Relaxed structures: CdSn3O4

In CdSn3O4, every Sn atom was replaced by Mg or Pb. Each began in the structure of CdSn3O4, and the atoms and the lattice relaxed within its symmetry.

CdMg3O4 (P4mm), unstable to distortion according to a learned potential, relaxed in PBE+D3(BJ) (VASP):
{"group": "P4mm", "cell": {"a": 3.924, "c": 6.378}, "sites": [["Cd", "1b", 0.5, 0.5, 0.3625], ["Mg", "1a", 0, 0, 0.0633], ["Mg", "1a", 0, 0, 0.5802], ["Mg", "1b", 0.5, 0.5, 0.8913], ["O", "2c", 0, 0.5, 0.01], ["O", "2c", 0, 0.5, 0.5413]]}

CdPb3O4 (P4mm), held on the lattice of CdSn3O4, relaxed in PBE+D3(BJ) (VASP):
{"group": "P4mm", "cell": {"a": 3.916, "c": 9.196}, "sites": [["Cd", "1b", 0.5, 0.5, 0.3788], ["O", "2c", 0, 0.5, 0.0131], ["O", "2c", 0, 0.5, 0.4815], ["Pb", "1a", 0, 0, 0.1448], ["Pb", "1a", 0, 0, 0.6104], ["Pb", "1b", 0.5, 0.5, 0.8767]]}
